Relaxed structures: Zr6MnInBi

Superlattices of Zr6MnInBi and Hf6MnInBi were built with (0001) interfaces. Each has n planes of Zr and then n of Hf, and n was varied. Each stands free: its atoms and lattice relaxed, so the two kinds of layer share one in-plane lattice. The two pure crystals are given unstrained, in the same structure.

Zr6MnInBi (P-6), relaxed in r2SCAN (VASP):
{"group": "P-6", "cell": {"a": 7.99, "c": 3.569}, "sites": [["Bi", "1f", "2/3", "1/3", 0.5], ["In", "1d", "1/3", "2/3", 0.5], ["Mn", "1a", 0, 0, 0], ["Zr", "3j", 0.3864, 0.3848, 0], ["Zr", "3k", 0.0041, 0.2408, 0.5]]}

Hf3Zr3MnInBi (P-6), 1 + 1 superlattice, relaxed in PBEsol (VASP):
{"group": "P-6", "cell": {"a": 7.952, "c": 3.431}, "sites": [["Bi", "1d", "1/3", "2/3", 0.5], ["Hf", "3j", 0.3745, 0.3745, 0], ["In", "1f", "2/3", "1/3", 0.5], ["Mn", "1a", 0, 0, 0], ["Zr", "3k", 0.2458, 0.0039, 0.5]]}

Hf3Zr3MnInBi (P3), 2 + 2 superlattice, relaxed in PBEsol (VASP):
{"group": "P3", "cell": {"a": 7.877, "c": 6.998}, "sites": [["Bi", "1b", "1/3", "2/3", 0.2502], ["Bi", "1b", "1/3", "2/3", 0.7497], ["Hf", "3d", 0.0057, 0.6281, 0.9999], ["Hf", "3d", 0.2399, 0.0045, 0.7484], ["In", "1c", "2/3", "1/3", 0.2375], ["In", "1c", "2/3", "1/3", 0.7619], ["Mn", "1a", 0, 0, 0.0022], ["Mn", "1a", 0, 0, 0.4977], ["Zr", "3d", 0.2447, 0.0041, 0.2517], ["Zr", "3d", 0.3879, 0.3848, 0.5003]]}

Hf6MnInBi (P-6), relaxed in PBEsol (VASP):
{"group": "P-6", "cell": {"a": 7.867, "c": 3.455}, "sites": [["Bi", "1f", "2/3", "1/3", 0.5], ["Hf", "3j", 0.0001, 0.6249, 0], ["Hf", "3k", 0.0042, 0.2431, 0.5], ["In", "1d", "1/3", "2/3", 0.5], ["Mn", "1a", 0, 0, 0]]}
